Relaxed structures: WTiO4

Films of WTiO4 with (100) faces were cut to different thicknesses. Each has the bulk's composition, and bare surfaces. The in-plane lattice was held at the bulk's, and all atoms relaxed.

WTiO4 (I-4m2), relaxed in PBEsol (VASP):
{"group": "I-4m2", "cell": {"a": 3.903, "c": 8.537}, "sites": [["O", "4e", 0, 0, 0.2396], ["O", "4f", 0, 0.5, 0.5051], ["Ti", "2d", 0, 0.5, 0.75], ["W", "2a", 0, 0, 0]]}

The (100) surface of WTiO4 (I-4m2), 3.9 Å film, relaxed in PBEsol (VASP):
12
Lattice="3.9034 0 0 0 8.5368 0 0 0 14.9517" pbc="T T F"
O 1.952 6.184 6.018
O 0 4.357 6.3
O 0 8.361 6.389
O 1.952 2.413 6.632
Ti 0 6.336 6.556
W 1.952 4.362 6.802
W 0 0.093 8.149
O 0 6.682 8.32
Ti 1.952 2.068 8.395
O 1.952 4.093 8.562
O 1.952 0.088 8.651
O 0 1.916 8.934

The (100) surface of WTiO4 (I-4m2), 5.9 Å film, relaxed in PBEsol (VASP):
18
Lattice="3.9034 0 0 0 8.5368 0 0 0 16.9033" pbc="T T F"
O 0 4.506 5.539
W 1.952 4.227 5.918
O 1.952 6.179 6.164
O 1.952 2.523 6.472
Ti 0 6.226 6.627
O 0 8.11 6.649
W 0 0.085 8.452
O 1.952 0.177 8.452
O 0 2.034 8.452
Ti 1.952 2.53 8.452
O 1.952 4.279 8.452
O 0 6.321 8.452
Ti 0 6.226 10.276
O 0 8.11 10.255
O 1.952 2.523 10.432
O 1.952 6.179 10.739
W 1.952 4.227 10.986
O 0 4.506 11.364

The (100) surface of WTiO4 (I-4m2), 7.8 Å film, relaxed in PBEsol (VASP):
24
Lattice="3.9034 0 0 0 8.5368 0 0 0 18.855" pbc="T T F"
O 1.952 6.116 6.058
O 0 4.415 6.31
O 1.952 2.336 6.412
Ti 0 6.57 6.533
O 0 8.364 6.489
W 1.952 4.128 6.582
O 0 6.425 8.318
O 1.952 4.32 8.411
O 1.952 0.034 8.482
O 0 2.074 8.466
Ti 1.952 2.183 8.516
W 0 8.524 8.467
Ti 0 6.451 10.339
O 0 0.052 10.444
O 0 4.302 10.373
W 1.952 4.256 10.388
O 1.952 6.342 10.389
O 1.952 2.157 10.537
Ti 1.952 2.301 12.322
W 0 8.397 12.273
O 1.952 4.096 12.366
O 0 6.604 12.443
O 1.952 0.147 12.545
O 0 1.847 12.797
